Relaxed structures: KFeAlH6

In KFeAlH6, a fraction x of the Al atoms was replaced by Ga. Every composition used one cell of 18 atoms with 2 of these sites, and the atoms and the lattice relaxed.

KFeAlH6 (C2), relaxed in r2SCAN (VASP):
{"group": "C2", "cell": {"a": 4.294, "b": 7.436, "c": 5.834, "beta": 90.02}, "sites": [["Al", "2b", 0, 0.3333, 0.5], ["Fe", "2b", 0, 0.6667, 0.5], ["H", "4c", 0.1368, 0.5192, 0.3324], ["H", "4c", 0.1527, 0.809, 0.3327], ["H", "4c", 0.2103, 0.172, 0.3324], ["K", "2a", 0, 0.9996, 0]]}

KFeAlH6 (started in C2), relaxed in PBEsol (VASP):
{"group": "P312", "cell": {"a": 4.254, "c": 5.87}, "sites": [["Al", "1d", "1/3", "2/3", 0.5], ["Fe", "1f", "2/3", "1/3", 0.5], ["H", "6l", 0.3745, 0.0496, 0.6665], ["K", "1a", 0, 0, 0]]}

K2Fe2AlGaH12 (C2), relaxed in PBEsol (VASP):
{"group": "C2", "cell": {"a": 12.53, "b": 7.373, "c": 4.254, "beta": 109.84}, "sites": [["Al", "2b", 0, 0.0831, 0.5], ["Fe", "2a", 0, 0.9169, 0], ["Fe", "2b", 0, 0.4165, 0.5], ["Ga", "2a", 0, 0.584, 0], ["H", "4c", 0.0808, 0.2747, 0.7383], ["H", "4c", 0.0818, 0.0654, 0.2159], ["H", "4c", 0.0825, 0.912, 0.7936], ["H", "4c", 0.0837, 0.4041, 0.3011], ["H", "4c", 0.0849, 0.5614, 0.7117], ["H", "4c", 0.0855, 0.7816, 0.2387], ["K", "4c", 0.2499, 0.2505, 0.2416]]}

KFeGaH6 (C2), relaxed in r2SCAN (VASP) (doubtful):
{"group": "C2", "cell": {"a": 4.297, "b": 7.441, "c": 5.88, "beta": 90.03}, "sites": [["Fe", "2b", 0, 0.3333, 0.5], ["Ga", "2b", 0, 0.6668, 0.5], ["H", "4c", 0.1422, 0.1901, 0.668], ["H", "4c", 0.1438, 0.476, 0.668], ["H", "4c", 0.2145, 0.8339, 0.6682], ["K", "2a", 0, 0, 0]]}

KFeGaH6 (C2), relaxed in PBEsol (VASP):
{"group": "C2", "cell": {"a": 4.259, "b": 7.377, "c": 5.917, "beta": 90.03}, "sites": [["Fe", "2b", 0, 0.3333, 0.5], ["Ga", "2b", 0, 0.6667, 0.5], ["H", "4c", 0.1231, 0.1856, 0.6662], ["H", "4c", 0.1604, 0.4687, 0.6661], ["H", "4c", 0.2172, 0.8457, 0.6664], ["K", "2a", 0, 0.0001, 0]]}
